Mg4Si3GeN8 (P1)

This crystal was built from MgGeN2 (Pna21) by replacing 75% of the Ge by Si in an ordered pattern.

How was it computed?
Structure relaxed by PBE in the program GPAW. Also run on that structure: the hybrid HSE06 (VASP).

Computing times, on virtual CPUs of a shared server
Method | k-points | One run
PBE (GPAW) | 5×4×5 | 6.7 min on 8 CPUs
mBJ (VASP) | 5×4×5 | not given
HSE06 (VASP) | 3×2×3 | not given
One run is the wall time to compute the 16-atom cell from scratch, at fixed geometry with those k-points, plus any analysis of its bands, orbitals and charges, which differs between methods.

The HSE06 k-mesh misses a band edge, which was reached by a step of 0.15 eV along the PBE bands.

Where are the atoms?
The crystal is triclinic (P1). Its primitive cell in POSCAR format:
Mg4Si3GeN8
1.0
5.3793 -0.0027 -0.0015
-0.0033 6.5496 0.0053
-0.0014 0.0041 5.0841
N Mg Ge Si
8 4 1 3
Direct
0.6102 0.8423 0.4162
0.4095 0.1518 0.9151
0.8855 0.3593 0.9132
0.1107 0.6569 0.4143
0.546 0.4055 0.3526
0.0489 0.0989 0.3774
0.9429 0.8912 0.8544
0.4454 0.5944 0.852
0.5851 0.8709 0.9979
0.9113 0.3827 0.4977
0.4206 0.1223 0.4974
0.0871 0.623 0.9996
0.0707 0.1263 0.0089
0.9283 0.8715 0.5095
0.4281 0.6254 0.5065
0.5697 0.3777 0.0072

What does the calculation predict?
Band gap (eV): PBE gives 3.57, HSE06 gives 4.93
Formation energy (eV/atom): PBE gives −0.973
Volume per atom (Å³): PBE gives 11.20

In PBE the gap is indirect; the valence edge is mainly N p; the conduction edge is mainly N s. Local-orbital PBE+D3 in the program CP2K has no result, as it failed a test of convergence.

What is known of its stability?
At 0 K, the machine-learned potential SevenNet-l3i5+D3(BJ) finds no imaginary vibration in a supercell of 64 atoms. Its PBE energy of mixing from MgGeN2 and MgSiN2 in the Pna21 structure is +4 meV/atom.